Relaxed structures: TaS2

In TaS2, one Ta atom in 8 (site 1 of 2) was replaced by Ti, Mo or Hf. All runs used one cell of 24 atoms, in which the atoms and the lattice relaxed.

Ti substituting for Ta (site 1 of 2) in TaS2 (R3m), 1 in 8, relaxed in r2SCAN+D3(BJ):
{"group": "R3m", "cell": {"a": 6.69, "c": 35.692}, "sites": [["S", "3a", 0, 0, 0.2907], ["S", "3a", 0, 0, 0.456], ["S", "3a", 0, 0, 0.5451], ["S", "3a", 0, 0, 0.7094], ["S", "9b", 0.0031, 0.5015, 0.7086], ["S", "9b", 0.1679, 0.3359, 0.7912], ["S", "9b", 0.1681, 0.3361, 0.8766], ["S", "9b", 0.1682, 0.3363, 0.6249], ["Ta", "3a", 0, 0, 0.834], ["Ta", "9b", 0.0001, 0.5, 0.0001], ["Ta", "9b", 0.1723, 0.3446, 0.1673], ["Ti", "3a", 0, 0, 0]]}

Ti substituting for Ta (site 1 of 2) in TaS2 (R3m), 1 in 8, relaxed in rVV10:
{"group": "R3m", "cell": {"a": 6.775, "c": 35.886}, "sites": [["S", "3a", 0, 0, 0.2902], ["S", "3a", 0, 0, 0.456], ["S", "3a", 0, 0, 0.5453], ["S", "3a", 0, 0, 0.7098], ["S", "9b", 0.0032, 0.5016, 0.7089], ["S", "9b", 0.1676, 0.3353, 0.7907], ["S", "9b", 0.1677, 0.3355, 0.8772], ["S", "9b", 0.1683, 0.3365, 0.6245], ["Ta", "3a", 0, 0, 0.8341], ["Ta", "9b", 0.0001, 0.5, 0], ["Ta", "9b", 0.171, 0.342, 0.1674], ["Ti", "3a", 0, 0, 0]]}

Ti substituting for Ta (site 1 of 2) in TaS2 (R3m), 1 in 8, relaxed in HSE06+D3(BJ):
{"group": "R3m", "cell": {"a": 6.594, "c": 34.287}, "sites": [["S", "3a", 0, 0, 0.2884], ["S", "3a", 0, 0, 0.4541], ["S", "3a", 0, 0, 0.5475], ["S", "3a", 0, 0, 0.7112], ["S", "9b", 0.0048, 0.5024, 0.7102], ["S", "9b", 0.1682, 0.3365, 0.7898], ["S", "9b", 0.1684, 0.3369, 0.8785], ["S", "9b", 0.169, 0.338, 0.6228], ["Ta", "3a", 0, 0, 0.8343], ["Ta", "9b", 0.0001, 0.5001, 0.9998], ["Ta", "9b", 0.1732, 0.3464, 0.1676], ["Ti", "3a", 0, 0, 0.9998]]}

Mo substituting for Ta (site 1 of 2) in TaS2 (R3m), 1 in 8, relaxed in r2SCAN+D3(BJ):
{"group": "R3m", "cell": {"a": 6.661, "c": 35.695}, "sites": [["Mo", "3a", 0, 0, 0.0001], ["S", "3a", 0, 0, 0.2905], ["S", "3a", 0, 0, 0.4547], ["S", "3a", 0, 0, 0.5439], ["S", "3a", 0, 0, 0.7096], ["S", "9b", 0.0016, 0.5008, 0.7091], ["S", "9b", 0.0023, 0.5012, 0.4565], ["S", "9b", 0.0026, 0.5013, 0.5422], ["S", "9b", 0.1676, 0.3353, 0.6243], ["Ta", "3a", 0, 0, 0.166], ["Ta", "9b", 0.0111, 0.5056, 0.1659], ["Ta", "9b", 0.1667, 0.3335, 0.3334]]}

Mo substituting for Ta (site 1 of 2) in TaS2 (R3m), 1 in 8, relaxed in rVV10:
{"group": "R3m", "cell": {"a": 6.745, "c": 35.872}, "sites": [["Mo", "3a", 0, 0, 0.9998], ["S", "3a", 0, 0, 0.29], ["S", "3a", 0, 0, 0.4563], ["S", "3a", 0, 0, 0.5451], ["S", "3a", 0, 0, 0.7099], ["S", "9b", 0.0018, 0.5009, 0.7095], ["S", "9b", 0.1672, 0.3345, 0.8775], ["S", "9b", 0.1674, 0.3348, 0.7905], ["S", "9b", 0.1674, 0.3348, 0.6237], ["Ta", "3a", 0, 0, 0.834], ["Ta", "9b", 0.0001, 0.5001, 0], ["Ta", "9b", 0.1696, 0.3392, 0.1675]]}

Mo substituting for Ta (site 1 of 2) in TaS2 (R3m), 1 in 8, relaxed in HSE06+D3(BJ):
{"group": "R3m", "cell": {"a": 6.556, "c": 34.248}, "sites": [["Mo", "3a", 0, 0, 0.9997], ["S", "3a", 0, 0, 0.288], ["S", "3a", 0, 0, 0.4541], ["S", "3a", 0, 0, 0.5475], ["S", "3a", 0, 0, 0.7116], ["S", "9b", 0.0031, 0.5015, 0.711], ["S", "9b", 0.1679, 0.3359, 0.622], ["S", "9b", 0.168, 0.3359, 0.8787], ["S", "9b", 0.1683, 0.3366, 0.7895], ["Ta", "3a", 0, 0, 0.8341], ["Ta", "9b", 0.0004, 0.5002, 0.9998], ["Ta", "9b", 0.1728, 0.3456, 0.1676]]}

Hf substituting for Ta (site 1 of 2) in TaS2 (R3m), 1 in 8, relaxed in r2SCAN+D3(BJ):
{"group": "R3m", "cell": {"a": 6.736, "c": 35.824}, "sites": [["Hf", "3a", 0, 0, 0], ["S", "3a", 0, 0, 0.2911], ["S", "3a", 0, 0, 0.4577], ["S", "3a", 0, 0, 0.541], ["S", "3a", 0, 0, 0.709], ["S", "9b", 0.0069, 0.5034, 0.2908], ["S", "9b", 0.1679, 0.3358, 0.7895], ["S", "9b", 0.1681, 0.3363, 0.8759], ["S", "9b", 0.17, 0.34, 0.0426], ["Ta", "3a", 0, 0, 0.1659], ["Ta", "9b", 0.0001, 0.5, 0], ["Ta", "9b", 0.1722, 0.3443, 0.4993]]}

Hf substituting for Ta (site 1 of 2) in TaS2 (R3m), 1 in 8, relaxed in rVV10:
{"group": "R3m", "cell": {"a": 6.82, "c": 35.938}, "sites": [["Hf", "3a", 0, 0, 0.0001], ["S", "3a", 0, 0, 0.2905], ["S", "3a", 0, 0, 0.4583], ["S", "3a", 0, 0, 0.5429], ["S", "3a", 0, 0, 0.7094], ["S", "9b", 0.002, 0.501, 0.5443], ["S", "9b", 0.0025, 0.5013, 0.457], ["S", "9b", 0.0065, 0.5033, 0.2903], ["S", "9b", 0.1701, 0.3401, 0.0431], ["Ta", "3a", 0, 0, 0.8341], ["Ta", "9b", 0.0095, 0.5048, 0.834], ["Ta", "9b", 0.1667, 0.3334, 0.3333]]}

Hf substituting for Ta (site 1 of 2) in TaS2 (R3m), 1 in 8, relaxed in HSE06+D3(BJ):
{"group": "R3m", "cell": {"a": 6.643, "c": 34.421}, "sites": [["Hf", "3a", 0, 0, 0], ["S", "3a", 0, 0, 0.2892], ["S", "3a", 0, 0, 0.4561], ["S", "3a", 0, 0, 0.5425], ["S", "3a", 0, 0, 0.711], ["S", "9b", 0.0073, 0.5036, 0.2888], ["S", "9b", 0.1681, 0.3361, 0.7876], ["S", "9b", 0.1685, 0.337, 0.8776], ["S", "9b", 0.1702, 0.3404, 0.0447], ["Ta", "3a", 0, 0, 0.1657], ["Ta", "9b", 0, 0.5, 0.0001], ["Ta", "9b", 0.1726, 0.3452, 0.4992]]}
